Relaxed structures: Ni2Au2In

In Ni2Au2In, one Au atom in 12 (next to 2 Au, 2 In and 6 Ni) was replaced by Ag or Hg. All runs used one cell of 30 atoms, in which the atoms and the lattice relaxed.

Ni2Au2In (C2/c), relaxed in PBEsol:
{"group": "C2/c", "cell": {"a": 7.104, "b": 12.506, "c": 4.386, "beta": 128.01}, "sites": [["Au", "4e", 0, 0.2533, 0.25], ["Au", "4e", 0, 0.3941, 0.75], ["In", "4e", 0, 0.1162, 0.75], ["Ni", "8f", 0.2443, 0.0677, 0.4941]]}

Ag substituting for Au (next to 2 Au, 2 In and 6 Ni) in Ni2Au2In (C2/c), 1 in 12, relaxed in PBEsol:
30
Lattice="-4.3927 -5.604 0 -2.1963 -2.802 6.2496 -8.7678 5.5902 0" pbc="T T T"
Au -4.385 1.395 0.042
Au -4.391 -4.205 0.05
Au -8.772 1.392 0.05
In -10.968 -1.41 1.689
In -6.582 -1.407 1.659
In -2.196 -1.404 1.689
Au -6.583 -4.209 1.805
Ag -10.966 1.388 1.778
Au -6.581 1.396 1.805
Ni -8.772 -2.784 2.282
Ni -4.394 -2.76 2.274
Ni -13.163 -0.057 2.275
Ni -8.77 -0.053 2.274
Ni -4.391 -0.029 2.282
Ni -8.768 2.834 2.275
Ni -6.588 -5.637 3.983
Ni -10.968 -2.78 3.983
Ni -6.582 -2.774 3.97
Ni -2.196 -2.768 3.97
Ni -10.967 -0.045 3.97
Ni -6.581 -0.039 3.97
Au -4.381 -4.204 4.425
Au -8.782 1.39 4.425
Au -8.778 -4.209 4.462
In -13.162 -1.414 4.581
In -8.772 -1.409 4.575
In -4.391 -1.405 4.575
Au -10.99 -4.212 6.209
Au -6.566 -4.206 6.209
Au -10.966 1.388 6.208

Ag substituting for Au (next to 2 Au, 2 In and 6 Ni) in Ni2Au2In (C2/c), 1 in 12, relaxed in r2SCAN:
30
Lattice="-4.4077 -5.6684 0 -2.2039 -2.8342 6.3139 -8.78 5.6405 0" pbc="T T T"
Au -4.393 1.405 0.041
Au -4.404 -4.254 0.054
Au -8.79 1.397 0.054
In -10.99 -1.441 1.738
In -6.597 -1.429 1.706
In -2.204 -1.416 1.738
Ag -10.987 1.392 1.84
Au -6.599 -4.261 1.868
Au -6.595 1.404 1.868
Ni -8.792 -2.813 2.284
Ni -4.407 -2.776 2.276
Ni -13.19 -0.091 2.278
Ni -8.787 -0.082 2.276
Ni -4.402 -0.044 2.284
Ni -8.784 2.874 2.278
Ni -6.606 -5.715 4.048
Ni -10.995 -2.81 4.048
Ni -6.598 -2.798 4.031
Ni -2.203 -2.782 4.033
Ni -10.991 -0.076 4.033
Ni -6.596 -0.059 4.031
Au -4.39 -4.252 4.419
Au -8.803 1.394 4.419
Au -8.801 -4.263 4.465
In -13.191 -1.443 4.601
In -8.792 -1.435 4.591
In -4.402 -1.423 4.591
Au -11.02 -4.27 6.272
Au -6.582 -4.256 6.272
Au -10.987 1.392 6.271

Ag substituting for Au (next to 2 Au, 2 In and 6 Ni) in Ni2Au2In (C2/c), 1 in 12, relaxed in HSE06:
30
Lattice="-4.4159 -5.6868 0 -2.208 -2.8434 6.337 -8.7707 5.6386 0" pbc="T T T"
Au -4.39 1.402 0.048
Au -4.418 -4.268 0.057
Au -8.779 1.385 0.057
In -6.598 -1.442 1.726
In -10.991 -1.466 1.755
In -2.206 -1.417 1.755
Au -6.604 -4.278 1.886
Ag -10.984 1.378 1.851
Au -6.593 1.395 1.886
Ni -8.796 -2.819 2.292
Ni -4.41 -2.774 2.286
Ni -13.187 -0.125 2.287
Ni -8.787 -0.109 2.286
Ni -4.401 -0.064 2.292
Ni -8.78 2.88 2.287
Ni -6.601 -2.8 4.048
Ni -2.208 -2.775 4.047
Ni -10.989 -0.108 4.047
Ni -6.595 -0.084 4.048
Ni -6.614 -5.752 4.062
Ni -10.999 -2.818 4.062
Au -4.398 -4.268 4.431
Au -8.799 1.385 4.431
Au -8.806 -4.285 4.473
In -13.192 -1.466 4.605
In -8.791 -1.451 4.592
In -4.406 -1.433 4.592
Au -11.023 -4.295 6.29
Au -6.59 -4.276 6.29
Au -10.984 1.378 6.287

Hg substituting for Au (next to 2 Au, 2 In and 6 Ni) in Ni2Au2In (C2/c), 1 in 12, relaxed in PBEsol:
30
Lattice="-4.3852 -5.6347 0 -2.1926 -2.8173 6.2627 -8.7672 5.6319 0" pbc="T T T"
Au -4.397 -4.215 0.039
Au -8.756 1.395 0.039
Au -4.384 1.408 0.054
In -10.961 -1.479 1.68
In -6.576 -1.41 1.674
In -2.192 -1.341 1.68
Au -6.565 -4.205 1.828
Hg -10.96 1.406 1.827
Au -6.588 1.385 1.828
Ni -8.763 -2.798 2.289
Ni -4.376 -2.747 2.276
Ni -13.14 -0.056 2.263
Ni -8.777 -0.072 2.276
Ni -4.39 -0.022 2.289
Ni -8.78 2.868 2.263
Ni -6.581 -5.658 3.997
Ni -10.957 -2.796 3.997
Ni -6.572 -2.783 3.992
Ni -2.198 -2.746 3.99
Ni -10.955 -0.074 3.99
Ni -6.581 -0.037 3.992
Au -4.379 -4.226 4.423
Au -8.774 1.406 4.423
Au -8.769 -4.227 4.465
In -13.153 -1.411 4.562
In -8.756 -1.416 4.582
In -4.397 -1.403 4.582
Au -10.974 -4.238 6.22
Au -6.564 -4.216 6.22
Au -10.96 1.406 6.202

Hg substituting for Au (next to 2 Au, 2 In and 6 Ni) in Ni2Au2In (C2/c), 1 in 12, relaxed in r2SCAN:
30
Lattice="-4.4008 -5.6938 0 -2.2004 -2.8469 6.33 -8.7829 5.679 0" pbc="T T T"
Au -4.415 -4.26 0.036
Au -8.772 1.401 0.036
Au -4.393 1.417 0.05
In -10.988 -1.508 1.732
In -6.593 -1.43 1.73
In -2.199 -1.352 1.732
Au -6.582 -4.253 1.889
Hg -10.985 1.41 1.876
Au -6.605 1.394 1.889
Ni -8.784 -2.825 2.291
Ni -4.386 -2.768 2.28
Ni -13.166 -0.079 2.268
Ni -8.801 -0.091 2.28
Ni -4.402 -0.034 2.291
Ni -8.803 2.898 2.268
Ni -6.601 -5.729 4.063
Ni -10.987 -2.824 4.063
Ni -6.589 -2.808 4.057
Ni -2.205 -2.766 4.05
Ni -10.981 -0.093 4.05
Ni -6.598 -0.052 4.057
Au -4.393 -4.271 4.433
Au -8.794 1.412 4.433
Au -8.794 -4.276 4.471
In -13.185 -1.437 4.58
In -8.778 -1.439 4.595
In -4.409 -1.42 4.595
Au -11.002 -4.29 6.291
Au -6.586 -4.263 6.291
Au -10.985 1.41 6.271

Hg substituting for Au (next to 2 Au, 2 In and 6 Ni) in Ni2Au2In (C2/c), 1 in 12, relaxed in HSE06:
30
Lattice="-4.416 -5.7095 0 -2.208 -2.8547 6.3554 -8.7696 5.6607 0" pbc="T T T"
Au -4.425 -4.275 0.039
Au -8.771 1.38 0.039
Au -4.39 1.407 0.057
In -10.995 -1.543 1.748
In -2.201 -1.352 1.748
In -6.598 -1.448 1.752
Au -6.592 -4.271 1.904
Hg -10.983 1.383 1.897
Au -6.604 1.375 1.904
Ni -8.794 -2.835 2.304
Ni -4.388 -2.772 2.292
Ni -13.162 -0.121 2.277
Ni -8.808 -0.123 2.292
Ni -4.402 -0.06 2.304
Ni -8.803 2.887 2.277
Ni -6.616 -5.764 4.075
Ni -10.996 -2.841 4.075
Ni -6.597 -2.813 4.072
Ni -2.214 -2.761 4.058
Ni -10.982 -0.134 4.058
Ni -6.599 -0.083 4.072
Au -8.806 -4.302 4.483
Au -4.407 -4.286 4.451
Au -8.789 1.391 4.451
In -13.191 -1.472 4.584
In -8.783 -1.463 4.602
In -4.413 -1.432 4.602
Au -11.012 -4.321 6.312
Au -6.6 -4.284 6.312
Au -10.983 1.383 6.289
